Relaxed structures: CuAgAl2Te4

Biaxial strain was applied to CuAgAl2Te4 in the (001) plane. Positive strain is tensile. Indices refer to the conventional cell of the ordered crystal (P1). The atoms and the rest of the lattice relaxed, so that the only stress is the imposed one.

CuAgAl2Te4 (P1), relaxed in HSE06 (VASP):
16
Lattice="2.5298 -7.1163 0.0016 7.5535 -0.0082 0.0025 0.0109 0.0178 8.7374" pbc="T T T"
Al 5.018 -3.632 0.007
Te 5.093 -0.895 0.005
Te 1.199 -0.818 2.079
Al 6.104 -7.087 2.202
Te 6.207 -4.428 2.215
Ag 1.304 -3.536 2.187
Te 4.946 -0.871 4.331
Ag 2.56 -7.091 4.392
Te 2.597 -4.377 4.439
Cu 4.996 -3.512 4.416
Te 6.388 -4.423 6.547
Al 1.483 -3.541 6.537
Al 3.739 -0.056 6.524
Te 1.278 -0.922 6.653
Te 2.593 -4.53 8.678
Cu 0.058 0.007 8.709

CuAgAl2Te4 (P1), +1% biaxial strain in the (001) plane, relaxed in HSE06 (VASP):
16
Lattice="2.5548 -7.1864 0.0018 7.6272 -0.0086 0.0024 0.0108 0.0178 8.6727" pbc="T T T"
Al 5.062 -3.675 0.004
Te 5.151 -0.917 0.009
Te 1.224 -0.819 2.069
Al 6.165 -7.161 2.185
Te 6.274 -4.487 2.198
Ag 1.295 -3.545 2.171
Te 4.998 -0.891 4.3
Ag 2.56 -7.136 4.36
Te 2.624 -4.417 4.4
Cu 5.032 -3.552 4.38
Te 6.457 -4.48 6.497
Al 1.498 -3.569 6.493
Al 3.774 -0.062 6.482
Te 1.303 -0.937 6.596
Te 2.627 -4.575 8.622
Cu 0.062 0.018 8.642

CuAgAl2Te4 (P1), +1% biaxial strain in the (001) plane, relaxed in PBEsol (VASP):
16
Lattice="2.5168 -7.1348 -0.0013 7.5376 0 -0.0007 0.0072 0.02 8.5876" pbc="T T T"
Al 4.995 -3.636 0.011
Te 5.131 -0.881 0.013
Ag 1.269 -3.516 2.125
Te 1.177 -0.826 2.065
Al 6.096 -7.107 2.163
Te 6.214 -4.424 2.221
Ag 2.513 -7.07 4.326
Te 2.609 -4.388 4.307
Cu 4.98 -3.524 4.339
Te 4.982 -0.929 4.254
Te 6.351 -4.422 6.385
Al 1.461 -3.543 6.408
Al 3.73 -0.051 6.408
Te 1.246 -0.908 6.537
Te 2.558 -4.572 8.555
Cu 0.052 0.015 8.571

CuAgAl2Te4 (P1), +1% biaxial strain in the (001) plane, relaxed in r2SCAN (VASP):
16
Lattice="2.5413 -7.1755 0.0009 7.6051 -0.0022 0.0016 0.0098 0.0184 8.6553" pbc="T T T"
Al 5.04 -3.662 0.009
Te 5.158 -0.899 0.008
Te 1.214 -0.819 2.063
Al 6.149 -7.145 2.181
Te 6.25 -4.463 2.217
Ag 1.283 -3.542 2.157
Te 4.997 -0.91 4.29
Ag 2.544 -7.121 4.353
Te 2.625 -4.406 4.377
Cu 5.017 -3.542 4.378
Te 6.421 -4.457 6.461
Al 1.482 -3.565 6.473
Al 3.765 -0.055 6.463
Te 1.288 -0.927 6.59
Te 2.604 -4.588 8.607
Cu 0.055 0.008 8.63

CuAgAl2Te4 (P1), +2% biaxial strain in the (001) plane, relaxed in HSE06 (VASP):
16
Lattice="2.5801 -7.2575 0.0024 7.7027 -0.0087 0.0028 0.0111 0.0174 8.6057" pbc="T T T"
Te 5.208 -0.939 0.01
Te 1.249 -0.821 2.06
Al 6.224 -7.238 2.166
Te 6.34 -4.548 2.182
Ag 1.285 -3.557 2.156
Ag 10.263 -7.191 4.332
Cu 5.069 -3.59 4.34
Te 5.051 -0.908 4.266
Te 2.652 -4.457 4.362
Te 6.529 -4.538 6.444
Al 1.515 -3.598 6.448
Al 3.809 -0.07 6.436
Te 1.329 -0.952 6.539
Cu 2.65 -7.226 8.575
Te 2.662 -4.62 8.566
Al 5.12 -3.702 8.606

CuAgAl2Te4 (P1), +2% biaxial strain in the (001) plane, relaxed in PBEsol (VASP):
16
Lattice="2.5417 -7.2054 -0.0029 7.6122 0 -0.0019 0.0059 0.0216 8.517" pbc="T T T"
Al 5.039 -3.677 0.004
Te 5.193 -0.901 0.011
Al 6.156 -7.18 2.138
Ag 1.262 -3.53 2.112
Te 1.201 -0.831 2.053
Te 6.281 -4.48 2.2
Te 5.036 -0.947 4.216
Ag 10.124 -7.116 4.287
Te 2.639 -4.428 4.271
Cu 5.019 -3.558 4.298
Te 6.419 -4.477 6.327
Al 1.47 -3.571 6.362
Al 3.763 -0.056 6.357
Te 1.269 -0.921 6.476
Cu 2.594 -7.18 8.494
Te 2.59 -4.619 8.496

CuAgAl2Te4 (P1), +2% biaxial strain in the (001) plane, relaxed in r2SCAN (VASP):
16
Lattice="2.5665 -7.2466 0.0013 7.6803 -0.0022 0.0013 0.0094 0.018 8.5882" pbc="T T T"
Al 5.086 -3.704 0.004
Te 5.221 -0.918 0.009
Ag 1.271 -3.554 2.148
Te 1.238 -0.822 2.053
Al 6.209 -7.223 2.16
Te 6.316 -4.524 2.199
Ag 10.218 -7.169 4.319
Te 2.654 -4.447 4.342
Cu 5.057 -3.583 4.338
Te 5.048 -0.932 4.256
Te 6.491 -4.515 6.408
Al 1.496 -3.594 6.43
Al 3.799 -0.064 6.418
Te 1.312 -0.942 6.528
Cu 2.634 -7.219 8.559
Te 2.638 -4.631 8.554

CuAgAl2Te4 (P1), +3% biaxial strain in the (001) plane, relaxed in HSE06 (VASP):
16
Lattice="2.6053 -7.3287 0.003 7.7783 -0.0088 0.003 0.0113 0.0169 8.5509" pbc="T T T"
Te 5.263 -0.959 0.012
Ag 1.278 -3.57 2.143
Te 1.274 -0.824 2.055
Al 6.284 -7.312 2.151
Te 6.404 -4.605 2.168
Te 5.099 -0.926 4.239
Ag 10.336 -7.24 4.304
Te 2.675 -4.499 4.329
Cu 5.104 -3.638 4.311
Te 6.598 -4.595 6.403
Al 1.534 -3.626 6.412
Al 3.844 -0.077 6.4
Te 1.355 -0.968 6.486
Cu 2.699 -7.283 8.517
Te 2.698 -4.663 8.52
Al 5.167 -3.745 8.548

CuAgAl2Te4 (P1), +3% biaxial strain in the (001) plane, relaxed in PBEsol (VASP):
16
Lattice="2.5666 -7.276 -0.001 7.6869 0 -0.0021 0.0057 0.0195 8.4504" pbc="T T T"
Al 5.085 -3.718 0.003
Te 5.252 -0.919 0.013
Te 1.225 -0.836 2.039
Al 6.216 -7.253 2.122
Ag 1.258 -3.545 2.102
Te 6.349 -4.536 2.185
Te 2.67 -4.471 4.238
Te 5.088 -0.966 4.184
Ag 10.199 -7.165 4.25
Cu 5.058 -3.595 4.262
Te 6.487 -4.533 6.275
Al 1.481 -3.603 6.32
Al 3.796 -0.063 6.312
Te 1.291 -0.938 6.414
Cu 2.622 -7.242 8.423
Te 2.623 -4.668 8.441

CuAgAl2Te4 (P1), +3% biaxial strain in the (001) plane, relaxed in r2SCAN (VASP):
16
Lattice="2.5917 -7.3176 0.0017 7.7556 -0.0023 0.0013 0.0094 0.0177 8.5274" pbc="T T T"
Te 5.279 -0.936 0.01
Te 1.263 -0.823 2.047
Al 6.27 -7.298 2.143
Ag 9.02 -3.566 2.136
Te 6.383 -4.58 2.182
Te 5.097 -0.952 4.226
Ag 10.288 -7.217 4.289
Te 2.68 -4.489 4.308
Cu 5.093 -3.63 4.299
Te 6.56 -4.57 6.361
Al 1.514 -3.623 6.391
Al 3.834 -0.07 6.377
Te 1.337 -0.958 6.472
Cu 2.675 -7.28 8.495
Te 2.673 -4.677 8.504
Al 5.142 -3.728 8.528

CuAgAl2Te4 (P1), +3% biaxial strain in the (001) plane, other dimensions held, relaxed in HSE06 (VASP):
16
Lattice="2.6053 -7.3287 0.002 7.7783 -0.0088 0.0028 0.0113 0.018 8.7363" pbc="T T T"
Te 5.251 -0.954 0.007
Te 1.269 -0.83 2.094
Al 6.28 -7.305 2.203
Te 6.388 -4.593 2.203
Ag 1.306 -3.593 2.199
Te 5.088 -0.902 4.333
Ag 2.601 -7.257 4.386
Te 2.655 -4.505 4.443
Cu 5.08 -3.619 4.382
Al 3.849 -0.078 6.537
Te 6.584 -4.589 6.552
Al 1.534 -3.637 6.553
Te 1.351 -0.967 6.633
Cu 2.739 -7.287 8.706
Te 2.691 -4.656 8.693
Al 5.17 -3.742 8.733

CuAgAl2Te4 (P1), +3% biaxial strain in the (001) plane, other dimensions held, relaxed in PBEsol (VASP):
16
Lattice="2.5666 -7.276 0.0003 7.6869 0 0 0.0081 0.0189 8.6642" pbc="T T T"
Al 5.089 -3.717 0.009
Te 5.239 -0.909 0.011
Te 1.217 -0.84 2.081
Al 6.215 -7.249 2.186
Te 6.334 -4.521 2.235
Ag 1.289 -3.569 2.164
Te 5.081 -0.948 4.294
Ag 2.559 -7.196 4.354
Te 2.653 -4.477 4.361
Cu 5.051 -3.593 4.362
Te 6.469 -4.521 6.44
Al 1.487 -3.612 6.477
Al 3.804 -0.063 6.469
Te 1.284 -0.932 6.586
Cu 2.645 -7.252 8.646
Te 2.615 -4.66 8.642

CuAgAl2Te4 (P1), +3% biaxial strain in the (001) plane, other dimensions held, relaxed in r2SCAN (VASP):
16
Lattice="2.5917 -7.3176 0.0007 7.7556 -0.0023 0.0018 0.0102 0.0192 8.7257" pbc="T T T"
Al 5.136 -3.744 0.001
Te 5.265 -0.929 0.006
Te 1.254 -0.829 2.088
Al 6.263 -7.29 2.2
Te 6.368 -4.566 2.221
Ag 1.298 -3.588 2.194
Te 5.085 -0.93 4.326
Ag 2.577 -7.243 4.382
Te 2.664 -4.494 4.427
Cu 5.082 -3.62 4.38
Te 6.544 -4.56 6.514
Al 1.517 -3.631 6.538
Al 3.838 -0.069 6.522
Te 1.33 -0.954 6.633
Cu 2.705 -7.285 8.7
Te 2.666 -4.668 8.688
